Relaxed structures: TiO2

In TiO2, a fraction x of the Ti atoms was replaced by Sn. Every composition used one cell of 12 atoms with 4 of these sites, and the atoms and the lattice relaxed.

TiO2 (I41/amd), relaxed in PBE0 (our DFT code):
{"group": "I4_1/amd", "origin": 2, "cell": {"a": 3.76, "c": 9.584}, "sites": [["O", "8e", 0, 0.25, 0.0812], ["Ti", "4a", 0, 0.25, 0.875]]}

Ti3SnO8 (C222), relaxed in HSE06 (our DFT code):
{"group": "C222", "cell": {"a": 5.37, "b": 9.913, "c": 5.373}, "sites": [["O", "4g", 0, 0.2077, 0], ["O", "4h", 0, 0.2949, 0.5], ["O", "8l", 0.2428, 0.4496, 0.2583], ["Sn", "2a", 0, 0, 0], ["Ti", "2c", 0, 0.5, 0.5], ["Ti", "4k", 0.25, 0.25, 0.2564]]}

Ti3SnO8 (C222), relaxed in r2SCAN+D3(BJ)-ATM (our DFT code):
{"group": "C222", "cell": {"a": 5.386, "b": 9.888, "c": 5.389}, "sites": [["O", "4g", 0, 0.2059, 0], ["O", "4h", 0, 0.2913, 0.5], ["O", "8l", 0.2431, 0.0492, 0.2421], ["Sn", "2c", 0, 0.5, 0.5], ["Ti", "2a", 0, 0, 0], ["Ti", "4k", 0.25, 0.25, 0.2437]]}

Ti3SnO8 (C222), relaxed in SCAN+rVV10 (VASP):
{"group": "C222", "cell": {"a": 5.387, "b": 9.906, "c": 5.393}, "sites": [["O", "4g", 0, 0.2055, 0], ["O", "4h", 0, 0.2912, 0.5], ["O", "8l", 0.2432, 0.0494, 0.242], ["Sn", "2c", 0, 0.5, 0.5], ["Ti", "2a", 0, 0, 0], ["Ti", "4k", 0.25, 0.25, 0.2436]]}

Ti3SnO8 (C222), relaxed in PBE0 (our DFT code):
{"group": "C222", "cell": {"a": 5.368, "b": 9.912, "c": 5.372}, "sites": [["O", "4g", 0, 0.2051, 0], ["O", "4h", 0, 0.2922, 0.5], ["O", "8l", 0.2429, 0.0504, 0.2417], ["Sn", "2c", 0, 0.5, 0.5], ["Ti", "2a", 0, 0, 0], ["Ti", "4k", 0.25, 0.25, 0.2436]]}

TiSnO4 (I-4m2), relaxed in r2SCAN+D3(BJ)-ATM (our DFT code):
{"group": "I-4m2", "cell": {"a": 3.848, "c": 10.171}, "sites": [["O", "4e", 0, 0, 0.3044], ["O", "4f", 0, 0.5, 0.0421], ["Sn", "2c", 0, 0.5, 0.25], ["Ti", "2b", 0, 0, 0.5]]}

TiSnO4 (started in I-4m2), relaxed in SCAN+rVV10 (VASP):
{"group": "F222", "cell": {"a": 5.44, "b": 5.454, "c": 10.17}, "sites": [["O", "8g", 0, 0, 0.3044], ["O", "8h", 0.25, 0.25, 0.542], ["Sn", "4d", 0.25, 0.25, 0.75], ["Ti", "4b", 0, 0, 0.5]]}

TiSnO4 (I-4m2), relaxed in PBE0 (our DFT code):
{"group": "I-4m2", "cell": {"a": 3.837, "c": 10.192}, "sites": [["O", "4e", 0, 0, 0.3055], ["O", "4f", 0, 0.5, 0.0427], ["Sn", "2c", 0, 0.5, 0.25], ["Ti", "2b", 0, 0, 0.5]]}

TiSnO4 (I-4m2), relaxed in optB88-vdW (SIESTA):
{"group": "I-4m2", "cell": {"a": 3.893, "c": 10.509}, "sites": [["O", "4e", 0, 0, 0.3096], ["O", "4f", 0, 0.5, 0.0416], ["Sn", "2c", 0, 0.5, 0.25], ["Ti", "2b", 0, 0, 0.5]]}

TiSn3O8 (C222), relaxed in HSE06 (our DFT code):
{"group": "C222", "cell": {"a": 5.532, "b": 10.203, "c": 5.536}, "sites": [["O", "4g", 0, 0.3037, 0], ["O", "4h", 0, 0.2011, 0.5], ["O", "8l", 0.243, 0.4547, 0.2419], ["Sn", "2d", 0, 0, 0.5], ["Sn", "4k", 0.25, 0.25, 0.2461], ["Ti", "2b", 0, 0.5, 0]]}

TiSn3O8 (C222), relaxed in LDA (VASP):
{"group": "C222", "cell": {"a": 5.511, "b": 10.212, "c": 5.516}, "sites": [["O", "4g", 0, 0.3048, 0], ["O", "4h", 0, 0.2011, 0.5], ["O", "8l", 0.2425, 0.4546, 0.2414], ["Sn", "2d", 0, 0, 0.5], ["Sn", "4k", 0.25, 0.25, 0.246], ["Ti", "2b", 0, 0.5, 0]]}

TiSn3O8 (C222), relaxed in r2SCAN+D3(BJ)-ATM (our DFT code):
{"group": "C222", "cell": {"a": 5.544, "b": 10.177, "c": 5.548}, "sites": [["O", "4g", 0, 0.3027, 0], ["O", "4h", 0, 0.2022, 0.5], ["O", "8l", 0.2433, 0.4555, 0.2423], ["Sn", "2d", 0, 0, 0.5], ["Sn", "4k", 0.25, 0.25, 0.2462], ["Ti", "2b", 0, 0.5, 0]]}

TiSn3O8 (C222), relaxed in SCAN+rVV10 (VASP):
{"group": "C222", "cell": {"a": 5.548, "b": 10.184, "c": 5.546}, "sites": [["O", "4g", 0, 0.303, 0], ["O", "4h", 0, 0.2024, 0.5], ["O", "8l", 0.2435, 0.4556, 0.2423], ["Sn", "2d", 0, 0, 0.5], ["Sn", "4k", 0.25, 0.25, 0.2461], ["Ti", "2b", 0, 0.5, 0]]}

TiSn3O8 (C222), relaxed in PBE0 (our DFT code):
{"group": "C222", "cell": {"a": 5.531, "b": 10.203, "c": 5.535}, "sites": [["O", "4g", 0, 0.3037, 0], ["O", "4h", 0, 0.2011, 0.5], ["O", "8l", 0.243, 0.4547, 0.2419], ["Sn", "2d", 0, 0, 0.5], ["Sn", "4k", 0.25, 0.25, 0.2461], ["Ti", "2b", 0, 0.5, 0]]}

SnO2 (I41/amd), relaxed in r2SCAN+D3(BJ)-ATM (our DFT code):
{"group": "I4_1/amd", "origin": 2, "cell": {"a": 3.994, "c": 10.179}, "sites": [["O", "8e", 0, 0.25, 0.0789], ["Sn", "4a", 0, 0.25, 0.875]]}

SnO2 (started in I41/amd), relaxed in SCAN+rVV10 (VASP):
{"group": "Fddd", "origin": 2, "cell": {"a": 5.644, "b": 5.648, "c": 10.195}, "sites": [["O", "16g", 0.125, 0.125, 0.4211], ["Sn", "8b", 0.125, 0.125, 0.625]]}

SnO2 (I41/amd), relaxed in PBE0 (our DFT code):
{"group": "I4_1/amd", "origin": 2, "cell": {"a": 3.987, "c": 10.208}, "sites": [["O", "8e", 0, 0.25, 0.078], ["Sn", "4a", 0, 0.25, 0.875]]}
